Relaxed structures: KRhTe2

In KRhTe2, every K atom was replaced by Li, Na or Rb. Each began in the structure of KRhTe2, and the atoms and the lattice relaxed within its symmetry.

KRhTe2 (P-3m1), relaxed in PBEsol (VASP):
{"group": "P-3m1", "cell": {"a": 4.076, "c": 7.654}, "sites": [["K", "1a", 0, 0, 0], ["Rh", "1b", 0, 0, 0.5], ["Te", "2d", "1/3", "2/3", 0.335]]}

LiRhTe2 (P-3m1), relaxed in PBEsol (VASP):
{"group": "P-3m1", "cell": {"a": 4.095, "c": 5.71}, "sites": [["Li", "1a", 0, 0, 0], ["Rh", "1b", 0, 0, 0.5], ["Te", "2d", "1/3", "2/3", 0.2789]]}

NaRhTe2 (P-3m1), relaxed in PBEsol (VASP):
{"group": "P-3m1", "cell": {"a": 4.051, "c": 6.958}, "sites": [["Na", "1a", 0, 0, 0], ["Rh", "1b", 0, 0, 0.5], ["Te", "2d", "1/3", "2/3", 0.3165]]}

RbRhTe2 (P-3m1), relaxed in PBEsol (VASP):
{"group": "P-3m1", "cell": {"a": 4.092, "c": 7.942}, "sites": [["Rb", "1a", 0, 0, 0], ["Rh", "1b", 0, 0, 0.5], ["Te", "2d", "1/3", "2/3", 0.342]]}

RbRhTe2 (P-3m1), held on the lattice of KRhTe2, relaxed in r2SCAN (VASP):
{"group": "P-3m1", "cell": {"a": 4.1, "c": 7.767}, "sites": [["Rb", "1a", 0, 0, 0], ["Rh", "1b", 0, 0, 0.5], ["Te", "2d", "1/3", "2/3", 0.3361]]}

RbRhTe2 (P-3m1), held on the lattice of KRhTe2, relaxed in PBEsol (VASP):
{"group": "P-3m1", "cell": {"a": 4.076, "c": 7.654}, "sites": [["Rb", "1a", 0, 0, 0], ["Rh", "1b", 0, 0, 0.5], ["Te", "2d", "1/3", "2/3", 0.3378]]}
